Relaxed structures: MgCdZn2O4

In MgCdZn2O4, one Cd atom in 4 was replaced by Cu or Ag. All runs used one cell of 32 atoms, in which the atoms and the lattice relaxed.

Cu substituting for Cd in MgCdZn2O4 (Pm), 1 in 4, spin-polarized, relaxed in PBE (VASP):
32
Lattice="0 5.8423 5.3882 0 -5.8487 5.3952 6.654 -0.0032 5.3917" pbc="T T T"
O 0.017 1.916 2.039
Zn 0.026 -1.986 2.705
Mg 1.664 0.998 2.749
O 0.175 -2.039 4.716
O 3.152 -2.039 4.716
O 1.664 0.979 4.763
Cu 1.664 -0.971 5.325
Zn 0.047 -3.897 5.422
Cd 4.951 -0.964 5.401
Zn 0.009 1.91 5.419
Zn 3.318 1.91 5.419
O 3.31 -3.933 7.434
O 3.335 1.945 7.431
O 1.664 -0.938 7.49
O 5.004 -0.941 7.643
O 1.664 4.91 7.584
Zn 0.035 -1.987 8.026
Zn 3.292 -1.987 8.026
Mg 1.664 0.996 8.025
Mg 4.994 1.031 8.096
Zn 3.301 3.856 8.094
O 3.357 -2.137 10.019
O 1.664 1.085 10.022
O 6.624 3.709 10.016
O 5.02 -4.724 10.094
O 4.961 1.121 10.091
Cd 1.664 -0.973 10.764
Cd 5.03 -0.967 10.793
Zn 3.28 1.945 10.81
O 6.646 1.941 12.823
O 4.977 -0.944 13.035
Mg 4.987 1.028 13.487

Ag substituting for Cd in MgCdZn2O4 (Pm), 1 in 4, spin-polarized, relaxed in PBE (VASP):
32
Lattice="0 5.8852 5.4358 0 -5.8967 5.4483 6.6635 -0.0057 5.442" pbc="T T T"
Zn 0.026 -2.004 2.664
Mg 1.666 1.023 2.715
O 0.061 -2.158 4.653
O 1.666 1.16 4.697
Zn 0.012 -3.956 5.476
Ag 1.666 -0.98 5.51
Cd 4.915 -0.958 5.464
Zn 0.012 1.933 5.462
Zn 3.32 1.933 5.462
O 3.338 -3.948 7.488
O 0.001 1.941 7.482
O 3.331 1.941 7.482
O 6.658 1.943 7.482
O 1.666 4.952 7.617
O 5.003 -0.945 7.698
O 1.666 -0.951 7.824
Zn 3.306 3.881 8.099
Zn 3.333 -2.026 8.167
Mg 1.666 1.026 8.166
Mg 4.993 1.032 8.166
O 3.27 3.728 10.089
O 5.007 -4.786 10.174
O 3.405 -2.141 10.16
O 1.666 1.104 10.168
O 4.989 1.105 10.167
O 6.59 3.75 10.154
Cd 1.666 -0.992 10.816
Cd 5.08 -0.963 10.906
Zn 3.32 1.929 10.911
O 4.992 -0.951 13.14
Zn 6.663 -2.031 13.609
Mg 5.002 1.026 13.608
